Relaxed structures: Hf2NbTi2C5

In Hf2NbTi2C5, one Ti atom in 8 was replaced by V or Ag. All runs used one cell of 40 atoms, in which the atoms and the lattice relaxed.

Hf2NbTi2C5 (R-3m), relaxed in r2SCAN:
{"group": "R-3m", "cell": {"a": 3.179, "c": 38.769}, "sites": [["C", "3b", 0, 0, 0.5], ["C", "6c", 0, 0, 0.0965], ["C", "6c", 0, 0, 0.3004], ["Hf", "6c", 0, 0, 0.2017], ["Nb", "3a", 0, 0, 0], ["Ti", "6c", 0, 0, 0.3984]]}

Hf2NbTi2C5 (R-3m), relaxed in PBEsol:
{"group": "R-3m", "cell": {"a": 3.156, "c": 38.464}, "sites": [["C", "3b", 0, 0, 0.5], ["C", "6c", 0, 0, 0.0963], ["C", "6c", 0, 0, 0.3003], ["Hf", "6c", 0, 0, 0.2018], ["Nb", "3a", 0, 0, 0], ["Ti", "6c", 0, 0, 0.3983]]}

V substituting for Ti in Hf2NbTi2C5 (R-3m), 1 in 8, relaxed in r2SCAN:
{"group": "R3m", "cell": {"a": 6.347, "c": 38.675}, "sites": [["C", "3a", 0, 0, 0.0964], ["C", "3a", 0, 0, 0.3005], ["C", "3a", 0, 0, 0.4997], ["C", "3a", 0, 0, 0.7], ["C", "3a", 0, 0, 0.9034], ["C", "9b", 0.0003, 0.5001, 0.4998], ["C", "9b", 0.0041, 0.502, 0.096], ["C", "9b", 0.1668, 0.3335, 0.2368], ["C", "9b", 0.1668, 0.3336, 0.6339], ["C", "9b", 0.1684, 0.3367, 0.0336], ["Hf", "3a", 0, 0, 0.2015], ["Hf", "3a", 0, 0, 0.7977], ["Hf", "9b", 0.1668, 0.3336, 0.535], ["Hf", "9b", 0.1669, 0.3338, 0.1314], ["Nb", "3a", 0, 0, 0.0008], ["Nb", "9b", 0.0008, 0.5004, 0.0004], ["Ti", "3a", 0, 0, 0.6017], ["Ti", "9b", 0.1667, 0.3335, 0.9351], ["Ti", "9b", 0.1669, 0.3337, 0.7315], ["V", "3a", 0, 0, 0.3981]]}

V substituting for Ti in Hf2NbTi2C5 (R-3m), 1 in 8, relaxed in PBEsol:
{"group": "R3m", "cell": {"a": 6.3, "c": 38.386}, "sites": [["C", "3a", 0, 0, 0.0964], ["C", "3a", 0, 0, 0.3], ["C", "3a", 0, 0, 0.5003], ["C", "3a", 0, 0, 0.6995], ["C", "3a", 0, 0, 0.9039], ["C", "9b", 0.0002, 0.5001, 0.0963], ["C", "9b", 0.0003, 0.5002, 0.6995], ["C", "9b", 0.0035, 0.5017, 0.2997], ["C", "9b", 0.1668, 0.3337, 0.8336], ["C", "9b", 0.1689, 0.3378, 0.2376], ["Hf", "3a", 0, 0, 0.2025], ["Hf", "3a", 0, 0, 0.7984], ["Hf", "9b", 0.0003, 0.5001, 0.7983], ["Hf", "9b", 0.0004, 0.5002, 0.202], ["Nb", "3a", 0, 0, 0.9993], ["Nb", "9b", 0.167, 0.3341, 0.333], ["Ti", "3a", 0, 0, 0.3982], ["Ti", "9b", 0.0001, 0.5001, 0.3981], ["Ti", "9b", 0.0005, 0.5002, 0.6019], ["V", "3a", 0, 0, 0.6019]]}

Ag substituting for Ti in Hf2NbTi2C5 (R-3m), 1 in 8, relaxed in r2SCAN:
{"group": "R3m", "cell": {"a": 6.386, "c": 38.882}, "sites": [["Ag", "3a", 0, 0, 0.9009], ["C", "3a", 0, 0, 0.2], ["C", "3a", 0, 0, 0.4033], ["C", "3a", 0, 0, 0.5965], ["C", "3a", 0, 0, 0.8002], ["C", "3a", 0, 0, 0.9996], ["C", "9b", 0.0001, 0.5, 0.4033], ["C", "9b", 0.0094, 0.5047, 0.1974], ["C", "9b", 0.1667, 0.3334, 0.1332], ["C", "9b", 0.1672, 0.3344, 0.3337], ["C", "9b", 0.1754, 0.3508, 0.931], ["Hf", "3a", 0, 0, 0.3002], ["Hf", "3a", 0, 0, 0.702], ["Hf", "9b", 0.0002, 0.5001, 0.2982], ["Hf", "9b", 0.001, 0.5005, 0.702], ["Nb", "3a", 0, 0, 0.499], ["Nb", "9b", 0.0014, 0.5007, 0.4998], ["Ti", "3a", 0, 0, 0.1017], ["Ti", "9b", 0.0059, 0.5029, 0.8989], ["Ti", "9b", 0.1668, 0.3336, 0.4347]]}

Ag substituting for Ti in Hf2NbTi2C5 (R-3m), 1 in 8, relaxed in PBEsol:
{"group": "R3m", "cell": {"a": 6.337, "c": 38.565}, "sites": [["Ag", "3a", 0, 0, 0.0994], ["C", "3a", 0, 0, 0.0003], ["C", "3a", 0, 0, 0.1999], ["C", "3a", 0, 0, 0.4038], ["C", "3a", 0, 0, 0.5965], ["C", "3a", 0, 0, 0.8001], ["C", "9b", 0.0006, 0.5003, 0.2001], ["C", "9b", 0.0008, 0.5004, 0.9997], ["C", "9b", 0.016, 0.508, 0.4026], ["C", "9b", 0.1667, 0.3335, 0.9298], ["C", "9b", 0.171, 0.342, 0.1354], ["Hf", "3a", 0, 0, 0.2978], ["Hf", "3a", 0, 0, 0.7], ["Hf", "9b", 0.1668, 0.3336, 0.0351], ["Hf", "9b", 0.1672, 0.3344, 0.6312], ["Nb", "3a", 0, 0, 0.5016], ["Nb", "9b", 0.1668, 0.3337, 0.8336], ["Ti", "3a", 0, 0, 0.8981], ["Ti", "9b", 0.0008, 0.5004, 0.8985], ["Ti", "9b", 0.1687, 0.3373, 0.4348]]}
